Relaxed structures from a DFT study of Mg on Al's site in AlN (P63mc)

They can include metastable forms and reference structures, such as a clean host or a free molecule. Learned potentials proposed many of the starting structures, and made any amorphous part.

A periodic cell (Al31MgN32, charge -1), relaxed in r2SCAN:
64
Lattice="7.7677 2.6908 -4.9791 -1.5535 8.0724 -4.9791 7.7677 2.6908 4.9791" pbc="T T T"
N 4.663 9.87 -8.052
N 7.777 9.864 -8.054
Al 3.114 8.976 -7.461
Al 6.218 8.976 -7.467
N 4.666 6.282 -5.563
N 7.768 6.406 -5.606
N 3.134 8.971 -5.564
N 6.213 8.995 -5.57
N 9.342 8.985 -5.566
N 10.877 11.643 -5.565
Mg 7.775 4.488 -4.992
Al 0.021 7.176 -4.984
Al 3.112 7.178 -4.981
Al 6.224 7.195 -4.984
Al 9.314 7.186 -4.983
Al 4.667 9.875 -4.974
Al 7.777 9.864 -4.98
Al 10.883 9.868 -4.972
Al 12.422 12.563 -4.982
N 1.564 4.489 -3.082
N 4.658 4.489 -3.071
N 10.885 4.485 -3.072
N 3.109 7.179 -3.081
N 6.214 7.183 -3.075
N 9.323 7.18 -3.077
N 12.418 7.188 -3.085
N 4.665 9.861 -3.082
N 7.774 9.857 -3.086
N 10.877 9.873 -3.071
N 13.973 9.876 -3.085
N 7.774 4.488 -2.95
Al 0.002 3.603 -2.483
Al 3.109 3.588 -2.484
Al 6.224 3.596 -2.481
Al 9.322 3.593 -2.477
Al 1.561 6.277 -2.485
Al 4.665 6.282 -2.494
Al 7.77 6.274 -2.479
Al 10.874 6.28 -2.489
Al 3.115 8.971 -2.485
Al 6.22 8.975 -2.487
Al 9.326 8.968 -2.485
Al 12.433 8.973 -2.483
N 1.671 0.834 -0.627
N 3.108 3.588 -0.584
N 6.202 3.589 -0.569
N 9.338 3.584 -0.57
N 13.877 6.221 -0.624
N 4.663 6.283 -0.592
N 7.766 6.294 -0.57
N 10.859 6.276 -0.591
N 6.221 8.972 -0.586
N 9.34 8.95 -0.587
Al 3.12 1.783 -0.002
Al 4.656 4.489 0.001
Al 7.771 4.487 -0.013
Al 10.887 4.486 -0.001
Al 6.213 7.183 0.002
Al 9.323 7.171 0.005
Al 12.422 7.166 -0.004
N 7.772 4.488 1.904
N 10.89 4.493 1.893
Al 6.206 3.588 2.498
Al 9.339 3.583 2.494

A periodic cell (Al31MgN32, charge +1), relaxed in r2SCAN:
64
Lattice="7.7677 2.6908 -4.9791 -1.5535 8.0724 -4.9791 7.7677 2.6908 4.9791" pbc="T T T"
N 4.663 9.881 -8.057
N 7.776 9.859 -8.046
Al 6.226 8.981 -7.483
N 4.667 6.283 -5.558
N 7.771 6.399 -5.575
N 3.136 8.975 -5.567
N 6.217 8.995 -5.559
N 9.336 8.982 -5.559
N 10.865 11.628 -5.564
Mg 7.736 4.463 -5.034
Al 3.11 7.174 -4.985
Al 6.219 7.194 -4.987
Al 9.323 7.196 -4.981
Al 4.669 9.864 -5.009
Al 7.784 9.871 -4.983
Al 10.871 9.866 -4.966
Al 12.418 12.55 -5.036
N 1.558 4.495 -3.07
N 4.666 4.487 -3.07
N 10.897 4.489 -3.063
N 3.107 7.171 -3.079
N 6.21 7.193 -3.07
N 9.332 7.184 -3.071
N 12.416 7.194 -3.078
N 4.669 9.858 -3.065
N 7.78 9.861 -3.066
N 10.885 9.871 -3.065
N 13.971 9.884 -3.07
N 7.757 4.476 -2.95
Al 0.001 3.628 -2.474
Al 3.098 3.581 -2.509
Al 6.208 3.59 -2.494
Al 9.322 3.595 -2.503
Al 1.563 6.279 -2.475
Al 4.668 6.292 -2.511
Al 7.774 6.272 -2.51
Al 10.867 6.28 -2.492
Al 3.106 8.955 -2.489
Al 6.236 8.975 -2.487
Al 9.333 8.965 -2.483
Al 12.431 8.987 -2.483
Al 10.871 11.66 -2.503
N 1.675 0.833 -0.593
N 3.109 3.586 -0.59
N 4.662 6.286 -0.583
N 10.85 6.274 -0.584
N 6.225 8.964 -0.578
N 9.344 8.951 -0.579
N 6.215 3.601 -0.536
N 9.337 3.584 -0.545
N 13.906 6.231 -0.545
N 7.763 6.287 -0.547
Al 12.418 7.167 -0.052
Al 3.129 1.8 0.001
Al 4.638 4.503 -0.042
Al 7.785 4.495 -0.015
Al 10.878 4.481 -0.01
Al 6.218 7.175 -0.006
Al 9.316 7.169 0
Al 7.796 9.852 -0.005
N 10.883 4.486 1.911
N 7.788 4.505 1.96
Al 6.212 3.595 2.426
Al 9.343 3.575 2.501

A periodic cell (Al31MgN32, charge +1), relaxed in r2SCAN:
64
Lattice="7.7677 2.6908 -4.9791 -1.5535 8.0724 -4.9791 7.7677 2.6908 4.9791" pbc="T T T"
N 4.66 9.867 -8.052
N 7.777 9.866 -8.049
Al 3.113 8.966 -7.467
Al 6.217 8.978 -7.473
N 4.668 6.28 -5.562
N 7.772 6.409 -5.588
N 3.139 8.972 -5.565
N 6.213 8.996 -5.564
N 9.342 8.986 -5.565
N 10.875 11.642 -5.565
Mg 7.774 4.487 -5.027
Al 3.113 7.178 -4.987
Al 6.216 7.199 -4.989
Al 9.325 7.195 -4.989
Al 4.668 9.873 -4.979
Al 7.778 9.861 -4.986
Al 10.881 9.867 -4.976
Al 12.417 12.55 -4.989
N 1.557 4.488 -3.074
N 4.656 4.487 -3.073
N 10.884 4.486 -3.071
N 3.112 7.179 -3.081
N 6.213 7.185 -3.073
N 9.327 7.183 -3.075
N 12.424 7.184 -3.076
N 4.666 9.869 -3.072
N 7.774 9.864 -3.076
N 10.877 9.868 -3.073
N 13.979 9.875 -3.077
N 7.772 4.489 -2.92
Al 0 3.601 -2.484
Al 3.107 3.59 -2.492
Al 6.199 3.582 -2.493
Al 9.343 3.581 -2.482
Al 1.564 6.281 -2.489
Al 4.662 6.281 -2.497
Al 7.77 6.304 -2.489
Al 10.875 6.279 -2.493
Al 3.114 8.968 -2.49
Al 6.218 8.976 -2.492
Al 9.33 8.973 -2.486
Al 12.429 8.975 -2.49
N 1.68 0.83 -0.615
N 3.114 3.59 -0.582
N 6.211 3.593 -0.569
N 9.33 3.586 -0.563
N 13.876 6.217 -0.608
N 4.664 6.28 -0.587
N 7.764 6.286 -0.566
N 10.857 6.274 -0.584
N 9.339 8.949 -0.584
N 6.221 8.971 -0.581
Al 3.134 1.789 -0.007
Al 4.657 4.493 -0.005
Al 7.77 4.488 -0.004
Al 10.888 4.485 -0.009
Al 6.207 7.182 -0.005
Al 9.324 7.174 0
Al 12.413 7.171 -0.01
Al 7.791 9.855 -0.006
N 7.769 4.489 1.92
N 10.885 4.49 1.901
Al 6.206 3.588 2.495
Al 9.333 3.587 2.487

A periodic cell (Al77MgN78, charge -1), relaxed in r2SCAN:
156
Lattice="10.8748 2.6908 4.9791 6.2141 5.3816 -9.9581 -1.5535 8.0724 9.9581" pbc="T T T"
Al 7.762 6.284 -7.449
N 10.874 6.276 -5.559
N 4.644 6.269 -5.54
N 7.781 6.271 -5.538
Al 4.655 4.482 -4.967
Al 7.767 4.485 -4.966
Al 6.212 7.178 -4.999
Al 9.323 7.175 -4.967
Al 12.428 7.175 -4.974
N 4.663 4.481 -3.067
N 7.77 4.48 -3.066
N 6.215 7.176 -3.083
N 9.327 7.176 -3.066
N 12.428 7.175 -3.071
N 15.532 7.17 -3.066
N 7.772 9.866 -3.068
N 10.871 9.869 -3.07
N 13.975 9.867 -3.066
Al 3.104 3.585 -2.479
Al 6.214 3.586 -2.479
Al 4.663 6.279 -2.49
Al 7.767 6.28 -2.492
Al 10.878 6.276 -2.479
Al 13.984 6.278 -2.485
Al 6.214 8.968 -2.489
Al 9.323 8.97 -2.479
Al 12.429 8.972 -2.483
Al 15.54 8.973 -2.471
N 1.67 0.832 -0.617
N 3.109 3.589 -0.58
N 6.216 3.585 -0.582
N 4.664 6.279 -0.586
N 7.767 6.28 -0.591
N 10.877 6.273 -0.581
N 13.98 6.275 -0.587
N 6.215 8.966 -0.584
N 9.325 8.963 -0.582
N 12.425 8.969 -0.583
N 7.783 11.637 -0.577
N 4.663 11.661 -0.579
N 10.879 11.656 -0.579
N 13.983 11.659 -0.578
Al 3.117 1.781 0.007
Al 4.659 4.483 0.005
Al 7.767 4.487 0.004
Al 10.877 4.483 0.028
Al 3.114 7.182 0.006
Al 6.216 7.174 0.005
Al 9.322 7.171 0.004
Al 12.431 7.175 0.006
Al 4.663 9.873 0.006
Al 7.772 9.857 0.009
Al 10.875 9.862 0.011
Al 13.979 9.864 0.013
Al 6.231 12.559 0.007
Al 9.324 12.556 0.008
Al 12.431 12.556 0.009
N 3.114 1.795 1.916
N 1.555 4.491 1.912
N 4.658 4.489 1.905
N 7.758 4.491 1.894
N 10.875 4.483 1.926
N 3.11 7.178 1.906
N 6.212 7.176 1.906
N 9.312 7.179 1.893
N 12.437 7.18 1.895
N 4.66 9.865 1.907
N 7.764 9.864 1.908
N 10.873 9.862 1.911
N 13.981 9.87 1.912
N 6.215 12.553 1.916
N 9.321 12.557 1.911
N 12.426 12.553 1.909
N 15.532 12.558 1.914
N -0.001 1.795 2.045
Al 3.102 3.588 2.495
Al 6.212 3.593 2.502
Al 9.306 3.58 2.513
Al 1.555 6.277 2.496
Al 4.659 6.279 2.5
Al 7.769 6.277 2.499
Al 10.874 6.294 2.512
Al 3.108 8.97 2.497
Al 6.212 8.969 2.499
Al 9.316 8.966 2.502
Al 12.431 8.967 2.503
Al 4.66 11.664 2.495
Al 7.764 11.661 2.498
Al 10.872 11.657 2.498
Al 13.982 11.661 2.501
Al 12.432 14.349 2.504
Al 9.321 14.354 2.498
N 9.205 3.522 4.361
N -0.003 3.608 4.417
N 3.098 3.588 4.399
N 6.183 3.588 4.399
N 1.557 6.283 4.396
N 4.657 6.281 4.4
N 7.762 6.28 4.398
N 10.874 6.41 4.36
N 3.107 8.971 4.395
N 6.211 8.971 4.4
N 9.305 8.99 4.399
N 12.441 8.993 4.4
N 4.66 11.661 4.4
N 7.764 11.663 4.399
N 10.87 11.657 4.396
N 13.984 11.665 4.401
N 12.415 14.327 4.401
Al 1.549 4.49 4.991
Al 4.648 4.486 4.988
Al 7.757 4.47 4.984
Mg 10.874 4.484 4.977
Al 3.105 7.18 4.989
Al 6.216 7.173 4.988
Al 9.327 7.186 4.983
Al 12.42 7.188 4.983
Al 1.553 9.867 4.985
Al 4.658 9.868 4.986
Al 7.762 9.873 4.989
Al 10.872 9.863 4.985
Al 12.423 12.549 4.989
Al 9.319 12.556 4.985
Al 13.967 15.248 4.984
N 0.002 7.165 6.876
N 3.106 7.178 6.89
N 6.211 7.177 6.888
N 9.315 7.179 6.891
N 1.563 9.87 6.874
N 4.664 9.866 6.884
N 7.766 9.869 6.889
N 10.874 9.866 6.887
N 9.321 12.556 6.885
N 12.426 12.552 6.889
Al 1.552 6.278 7.484
Al 4.66 6.279 7.48
Al 7.77 6.276 7.475
Al 10.873 6.274 7.487
Al 0.015 8.961 7.493
Al 3.108 8.974 7.483
Al 6.215 8.969 7.478
Al 9.32 8.966 7.474
Al 7.771 11.661 7.482
Al 10.872 11.657 7.479
N 3.137 8.969 9.38
N 6.222 8.968 9.376
N 9.322 8.972 9.372
N 7.77 11.662 9.379
N 10.873 11.659 9.377
Al 9.32 7.181 9.972
Al 4.673 9.866 9.972
Al 7.773 9.866 9.966
Al 10.876 9.864 9.965
N 4.666 9.869 11.872
N 7.768 9.856 11.855
Al 9.322 8.974 12.46

A periodic cell (Al31MgN32, charge -1), relaxed in HSE06:
64
Lattice="7.7677 2.6908 -4.9791 -1.5535 8.0724 -4.9791 7.7677 2.6908 4.9791" pbc="T T T"
N 4.663 9.87 -8.052
N 7.777 9.864 -8.054
Al 3.114 8.976 -7.461
Al 6.218 8.976 -7.467
N 4.666 6.282 -5.563
N 7.768 6.406 -5.606
N 3.134 8.971 -5.564
N 6.213 8.995 -5.57
N 9.342 8.985 -5.566
N 10.877 11.643 -5.565
Mg 7.775 4.488 -4.992
Al 0.021 7.176 -4.984
Al 3.112 7.178 -4.981
Al 6.224 7.195 -4.984
Al 9.314 7.186 -4.983
Al 4.667 9.875 -4.974
Al 7.777 9.864 -4.98
Al 10.883 9.868 -4.972
Al 12.422 12.563 -4.982
N 1.564 4.489 -3.082
N 4.658 4.489 -3.071
N 10.885 4.485 -3.072
N 3.109 7.179 -3.081
N 6.214 7.183 -3.075
N 9.323 7.18 -3.077
N 12.418 7.188 -3.085
N 4.665 9.861 -3.082
N 7.774 9.857 -3.086
N 10.877 9.873 -3.071
N 13.973 9.876 -3.085
N 7.774 4.488 -2.95
Al 0.002 3.603 -2.483
Al 3.109 3.588 -2.484
Al 6.224 3.596 -2.481
Al 9.322 3.593 -2.477
Al 1.561 6.277 -2.485
Al 4.665 6.282 -2.494
Al 7.77 6.274 -2.479
Al 10.874 6.28 -2.489
Al 3.115 8.971 -2.485
Al 6.22 8.975 -2.487
Al 9.326 8.968 -2.485
Al 12.433 8.973 -2.483
N 1.671 0.834 -0.627
N 3.108 3.588 -0.584
N 6.202 3.589 -0.569
N 9.338 3.584 -0.57
N 13.877 6.221 -0.624
N 4.663 6.283 -0.592
N 7.766 6.294 -0.57
N 10.859 6.276 -0.591
N 6.221 8.972 -0.586
N 9.34 8.95 -0.587
Al 3.12 1.783 -0.002
Al 4.656 4.489 0.001
Al 7.771 4.487 -0.013
Al 10.887 4.486 -0.001
Al 6.213 7.183 0.002
Al 9.323 7.171 0.005
Al 12.422 7.166 -0.004
N 7.772 4.488 1.904
N 10.89 4.493 1.893
Al 6.206 3.588 2.498
Al 9.339 3.583 2.494

A periodic cell (Al31MgN32, net moment 1 μB), relaxed in HSE06:
64
Lattice="7.7677 2.6908 -4.9791 -1.5535 8.0724 -4.9791 7.7677 2.6908 4.9791" pbc="T T T"
N 4.663 9.866 -8.061
N 7.777 9.86 -8.059
Al 3.113 8.967 -7.469
Al 6.219 8.972 -7.471
N 4.667 6.281 -5.568
N 7.77 6.411 -5.584
N 3.137 8.97 -5.573
N 6.213 8.997 -5.576
N 9.345 8.991 -5.574
N 10.873 11.639 -5.575
Mg 7.772 4.488 -5.086
Al 3.115 7.177 -4.981
Al 6.215 7.204 -4.987
Al 9.326 7.2 -4.987
Al 4.669 9.869 -4.979
Al 7.778 9.858 -4.985
Al 10.883 9.868 -4.971
Al 12.415 12.549 -4.987
N 1.556 4.486 -3.087
N 4.645 4.489 -3.079
N 10.89 4.488 -3.079
N 3.112 7.178 -3.081
N 6.209 7.195 -3.079
N 9.329 7.182 -3.082
N 12.427 7.184 -3.087
N 4.667 9.873 -3.087
N 7.777 9.867 -3.089
N 10.88 9.869 -3.072
N 13.98 9.872 -3.088
N 7.772 4.488 -2.873
Al 0.001 3.613 -2.475
Al 3.097 3.583 -2.49
Al 6.154 3.561 -2.479
Al 9.387 3.556 -2.475
Al 1.564 6.274 -2.491
Al 4.664 6.283 -2.495
Al 10.881 6.282 -2.491
Al 7.767 6.354 -2.478
Al 3.122 8.971 -2.492
Al 6.219 8.989 -2.491
Al 9.331 8.974 -2.489
Al 12.435 8.972 -2.488
N 1.673 0.833 -0.607
N 3.11 3.588 -0.591
N 6.215 3.599 -0.581
N 9.325 3.591 -0.579
N 13.873 6.218 -0.605
N 4.664 6.282 -0.596
N 7.763 6.281 -0.58
N 10.856 6.275 -0.595
N 6.22 8.976 -0.592
N 9.341 8.952 -0.594
Al 3.135 1.787 -0.007
Al 4.651 4.496 -0.002
Al 7.771 4.488 0.019
Al 10.892 4.489 -0.006
Al 6.204 7.188 -0.003
Al 9.328 7.175 -0.001
Al 12.41 7.171 -0.008
Al 7.792 9.854 -0.007
N 7.769 4.49 1.929
N 10.884 4.486 1.89
Al 6.198 3.584 2.504
Al 9.342 3.582 2.499

A periodic cell (Al31MgN32, charge -1), relaxed in DD-RSH-CAM:
64
Lattice="7.7677 2.6908 -4.9791 -1.5535 8.0724 -4.9791 7.7677 2.6908 4.9791" pbc="T T T"
N 4.662 9.871 -8.058
N 7.776 9.867 -8.052
Al 3.115 8.974 -7.465
Al 6.217 8.979 -7.468
N 4.667 6.281 -5.563
N 7.771 6.412 -5.608
N 3.137 8.97 -5.568
N 6.213 8.995 -5.57
N 9.343 8.986 -5.568
N 10.874 11.641 -5.569
Mg 7.771 4.488 -4.989
Al 0.022 7.18 -4.983
Al 3.113 7.177 -4.982
Al 6.228 7.194 -4.985
Al 9.316 7.189 -4.986
Al 4.668 9.875 -4.975
Al 7.778 9.864 -4.979
Al 10.882 9.867 -4.974
Al 12.416 12.565 -4.987
N 1.567 4.493 -3.083
N 4.662 4.487 -3.076
N 10.883 4.485 -3.075
N 3.114 7.177 -3.082
N 6.217 7.181 -3.075
N 9.322 7.179 -3.078
N 12.419 7.186 -3.085
N 4.666 9.859 -3.084
N 7.772 9.857 -3.087
N 10.877 9.869 -3.072
N 13.971 9.878 -3.085
N 7.772 4.488 -2.94
Al 0.003 3.608 -2.48
Al 3.111 3.589 -2.488
Al 6.226 3.595 -2.474
Al 9.319 3.595 -2.471
Al 1.562 6.282 -2.487
Al 4.669 6.278 -2.493
Al 7.771 6.272 -2.472
Al 10.874 6.279 -2.489
Al 3.114 8.97 -2.487
Al 6.219 8.972 -2.487
Al 9.324 8.967 -2.485
Al 12.433 8.971 -2.483
N 1.672 0.833 -0.63
N 3.11 3.587 -0.587
N 6.204 3.59 -0.564
N 9.337 3.583 -0.564
N 13.872 6.219 -0.629
N 4.666 6.282 -0.591
N 7.764 6.296 -0.564
N 10.854 6.275 -0.591
N 6.219 8.977 -0.587
N 9.338 8.953 -0.588
Al 3.12 1.779 -0.006
Al 4.656 4.488 0.003
Al 7.771 4.489 -0.005
Al 10.886 4.485 -0.001
Al 6.213 7.188 0.003
Al 9.322 7.175 0.006
Al 12.421 7.162 -0.008
N 7.77 4.489 1.913
N 10.891 4.493 1.892
Al 6.204 3.583 2.498
Al 9.341 3.582 2.497

A periodic cell (Al31MgN32, net moment 1 μB), relaxed in DD-RSH-CAM:
64
Lattice="7.7677 2.6908 -4.9791 -1.5535 8.0724 -4.9791 7.7677 2.6908 4.9791" pbc="T T T"
N 4.659 9.863 -8.062
N 7.78 9.859 -8.057
Al 6.218 8.976 -7.468
N 4.668 6.28 -5.568
N 7.77 6.413 -5.591
N 3.139 8.973 -5.571
N 6.214 8.996 -5.573
N 9.339 8.988 -5.573
N 10.872 11.644 -5.573
Mg 7.773 4.488 -5.126
Al 3.114 7.177 -4.988
Al 6.217 7.202 -4.988
Al 9.324 7.197 -4.989
Al 4.672 9.871 -4.977
Al 7.776 9.86 -4.98
Al 10.879 9.869 -4.981
Al 12.416 12.553 -4.989
N 1.557 4.487 -3.086
N 4.65 4.49 -3.079
N 10.893 4.486 -3.078
N 3.112 7.179 -3.089
N 6.21 7.191 -3.079
N 9.328 7.188 -3.083
N 12.42 7.185 -3.086
N 4.665 9.871 -3.086
N 7.774 9.86 -3.086
N 10.882 9.869 -3.082
N 13.975 9.878 -3.086
N 7.772 4.488 -2.854
Al 6.142 3.549 -2.47
Al 9.402 3.547 -2.467
Al -0.002 3.616 -2.481
Al 3.098 3.588 -2.489
Al 1.57 6.272 -2.489
Al 4.66 6.285 -2.493
Al 10.876 6.281 -2.49
Al 7.77 6.369 -2.47
Al 3.126 8.967 -2.489
Al 6.214 8.987 -2.488
Al 9.335 8.979 -2.488
Al 12.433 8.973 -2.487
Al 10.878 11.653 -2.488
N 1.676 0.832 -0.612
N 3.112 3.589 -0.59
N 6.215 3.598 -0.582
N 9.325 3.592 -0.58
N 13.871 6.218 -0.612
N 4.664 6.283 -0.595
N 7.764 6.282 -0.582
N 10.857 6.275 -0.595
N 9.338 8.948 -0.593
N 6.221 8.973 -0.59
Al 3.133 1.785 -0.008
Al 4.653 4.497 0.002
Al 7.77 4.489 0.022
Al 10.89 4.49 -0.001
Al 6.205 7.185 0.002
Al 9.329 7.173 0.002
Al 12.412 7.169 -0.009
Al 7.793 9.858 -0.008
N 7.772 4.489 1.931
N 10.889 4.491 1.893
Al 6.194 3.584 2.498
Al 9.349 3.577 2.497
